Relaxed structures: WMoSeTe3

One point defect at a time was put into WMoSeTe3: W-on-Te antisite (site 1 of 3); W-on-Te antisite (site 2 of 3); F interstitial. The perfect cell has 24 atoms. Its lattice was held, and the atoms relaxed.

A neutral W-on-Te antisite (site 1 of 3) in WMoSeTe3 (P3m1), 24-atom cell, relaxed in rev-vdW-DF2 (VASP):
{"group": "P3m1", "cell": {"a": 6.948, "c": 13.848}, "sites": [["Mo", "1a", 0, 0, 0.7526], ["Mo", "3d", 0.5004, 0.0009, 0.75], ["Se", "1a", 0, 0, 0.1122], ["Se", "3d", 0.0024, 0.5012, 0.1304], ["Te", "1c", "2/3", "1/3", 0.6175], ["Te", "1c", "2/3", "1/3", 0.884], ["Te", "3d", 0.1646, 0.3292, 0.618], ["Te", "3d", 0.1678, 0.3355, 0.8839], ["Te", "3d", 0.5002, 0.0004, 0.3766], ["W", "1a", 0, 0, 0.3747], ["W", "1c", "2/3", "1/3", 0.2426], ["W", "3d", 0.1471, 0.2942, 0.2464]]}

A neutral W-on-Te antisite (site 2 of 3) in WMoSeTe3 (P3m1), 24-atom cell, spin-polarized, relaxed in rev-vdW-DF2 (VASP):
{"group": "P3m1", "cell": {"a": 6.948, "c": 13.848}, "sites": [["Mo", "1c", "2/3", "1/3", 0.7584], ["Mo", "3d", 0.1795, 0.359, 0.7616], ["Se", "1c", "2/3", "1/3", 0.1203], ["Se", "3d", 0.1682, 0.3364, 0.1211], ["Te", "1b", "1/3", "2/3", 0.6126], ["Te", "1c", "2/3", "1/3", 0.3721], ["Te", "3d", 0.1657, 0.3314, 0.3719], ["Te", "3d", 0.3333, 0.1666, 0.8912], ["Te", "3d", 0.3338, 0.1669, 0.6244], ["W", "1b", "1/3", "2/3", 0.2389], ["W", "1b", "1/3", "2/3", 0.8769], ["W", "3d", 0.3347, 0.1674, 0.2368]]}

A neutral F interstitial in WMoSeTe3 (P3m1), 24-atom cell, spin-polarized, relaxed in rev-vdW-DF2 (VASP):
{"group": "P3m1", "cell": {"a": 6.948, "c": 13.848}, "sites": [["F", "1a", 0, 0, 0.488], ["Mo", "1b", "1/3", "2/3", 0.7601], ["Mo", "3d", 0.3445, 0.1723, 0.7627], ["Se", "1b", "1/3", "2/3", 0.1071], ["Se", "3d", 0.3322, 0.1661, 0.1068], ["Te", "1a", 0, 0, 0.6455], ["Te", "1a", 0, 0, 0.8911], ["Te", "1b", "1/3", "2/3", 0.3559], ["Te", "3d", 0.0002, 0.5001, 0.6262], ["Te", "3d", 0.0022, 0.5011, 0.8953], ["Te", "3d", 0.3372, 0.1686, 0.3555], ["W", "1a", 0, 0, 0.223], ["W", "3d", 0.5006, 0.0013, 0.2213]]}
